Relaxed structures: GaAlP2

Biaxial strain was applied to GaAlP2 in the (11-20) plane. Positive strain is tensile. Indices refer to the conventional cell of the ordered crystal (R3m). On the cubic axes of the simpler crystal in which Al and Ga aren't told apart, (11-20) is of the type {110}. The atoms and the rest of the lattice relaxed, so that the only stress is the imposed one.

GaAlP2 (R3m), -0.75% biaxial strain in the (11-20) plane, relaxed in PBEsol (ABINIT):
{"group": "Cm", "cell": {"a": 6.632, "b": 3.876, "c": 6.631, "beta": 109.47}, "sites": [["Al", "2a", 0.0004, 0, 0.9991], ["Ga", "2a", 0.0005, 0.5, 0.4997], ["P", "2a", 0.1245, 0.5, 0.8755], ["P", "2a", 0.1246, 0, 0.3757]]}

GaAlP2 (R3m), -1.5% biaxial strain in the (11-20) plane, relaxed in PBEsol (ABINIT):
{"group": "Cm", "cell": {"a": 6.582, "b": 3.895, "c": 6.581, "beta": 109.47}, "sites": [["Al", "2a", 0.0009, 0, 0.9986], ["Ga", "2a", 0.001, 0.5, 0.4992], ["P", "2a", 0.124, 0.5, 0.8761], ["P", "2a", 0.1241, 0, 0.3761]]}

GaAlP2 (R3m), -2.25% biaxial strain in the (11-20) plane, relaxed in PBEsol (ABINIT):
{"group": "Cm", "cell": {"a": 6.532, "b": 3.916, "c": 6.531, "beta": 109.47}, "sites": [["Al", "2a", 0.0015, 0, 0.998], ["Ga", "2a", 0.0015, 0.5, 0.4986], ["P", "2a", 0.1234, 0.5, 0.8767], ["P", "2a", 0.1236, 0, 0.3766]]}

GaAlP2 (R3m), -2.25% biaxial strain in the (11-20) plane, other dimensions held, relaxed in PBEsol (ABINIT):
{"group": "Cm", "cell": {"a": 6.532, "b": 3.858, "c": 6.531, "beta": 109.47}, "sites": [["Al", "2a", 0.0009, 0, 0.9987], ["Ga", "2a", 0.001, 0.5, 0.4991], ["P", "2a", 0.1239, 0.5, 0.876], ["P", "2a", 0.1242, 0, 0.3762]]}
